Relaxed structures: Mg2Pb5S5Se2

In Mg2Pb5S5Se2, every Mg atom was replaced by Be or Zn. Each began in the structure of Mg2Pb5S5Se2, and the atoms and the lattice relaxed within its symmetry.

Mg2Pb5S5Se2 (Cm), relaxed in LDA (SIESTA):
{"group": "Cm", "cell": {"a": 17.781, "b": 4.047, "c": 9.947, "beta": 111.41}, "sites": [["Mg", "2a", 0.4137, 0, 0.2279], ["Mg", "2a", 0.475, 0.5, 0.9524], ["Pb", "2a", 0.0459, 0.5, 0.6488], ["Pb", "2a", 0.1189, 0, 0.3507], ["Pb", "2a", 0.2007, 0.5, 0.1], ["Pb", "2a", 0.2729, 0, 0.8201], ["Pb", "2a", 0.3474, 0.5, 0.525], ["S", "2a", 0.0344, 0.5, 0.1351], ["S", "2a", 0.2876, 0, 0.3079], ["S", "2a", 0.3511, 0.5, 0.0418], ["S", "2a", 0.4174, 0, 0.7666], ["S", "2a", 0.4773, 0.5, 0.41], ["Se", "2a", 0.1113, 0, 0.8789], ["Se", "2a", 0.1962, 0.5, 0.5849]]}

Be2Pb5S5Se2 (Cm), relaxed in PBEsol (VASP):
{"group": "Cm", "cell": {"a": 18.084, "b": 3.882, "c": 10.578, "beta": 107.7}, "sites": [["Be", "2a", 0.4372, 0.5, 0.0838], ["Be", "2a", 0.4401, 0, 0.3037], ["Pb", "2a", 0.0594, 0.5, 0.6899], ["Pb", "2a", 0.1204, 0, 0.343], ["Pb", "2a", 0.2278, 0.5, 0.1163], ["Pb", "2a", 0.2692, 0, 0.782], ["Pb", "2a", 0.3525, 0.5, 0.5162], ["S", "2a", 0.3199, 0, 0.274], ["S", "2a", 0.3271, 0.5, 0.9693], ["S", "2a", 0.4093, 0, 0.7046], ["S", "2a", 0.4841, 0.5, 0.4051], ["S", "2a", 0.4857, 0, 0.1424], ["Se", "2a", 0.1306, 0, 0.8844], ["Se", "2a", 0.1868, 0.5, 0.5354]]}

Zn2Pb5S5Se2 (Cm), relaxed in PBEsol (VASP):
{"group": "Cm", "cell": {"a": 17.433, "b": 4.075, "c": 10.525, "beta": 105.48}, "sites": [["Pb", "2a", 0.1641, 0, 0.5018], ["Pb", "2a", 0.2308, 0.5, 0.2046], ["Pb", "2a", 0.2673, 0, 0.9048], ["Pb", "2a", 0.3744, 0.5, 0.6355], ["Pb", "2a", 0.4527, 0, 0.2947], ["S", "2a", 0.0149, 0, 0.5704], ["S", "2a", 0.1131, 0.5, 0.3223], ["S", "2a", 0.1535, 0, 0.0419], ["S", "2a", 0.1972, 0.5, 0.7355], ["S", "2a", 0.4829, 0, 0.8454], ["Se", "2a", 0.3197, 0, 0.4395], ["Se", "2a", 0.4092, 0.5, 0.0934], ["Zn", "2a", 0.0122, 0, 0.9661], ["Zn", "2a", 0.0581, 0.5, 0.6941]]}
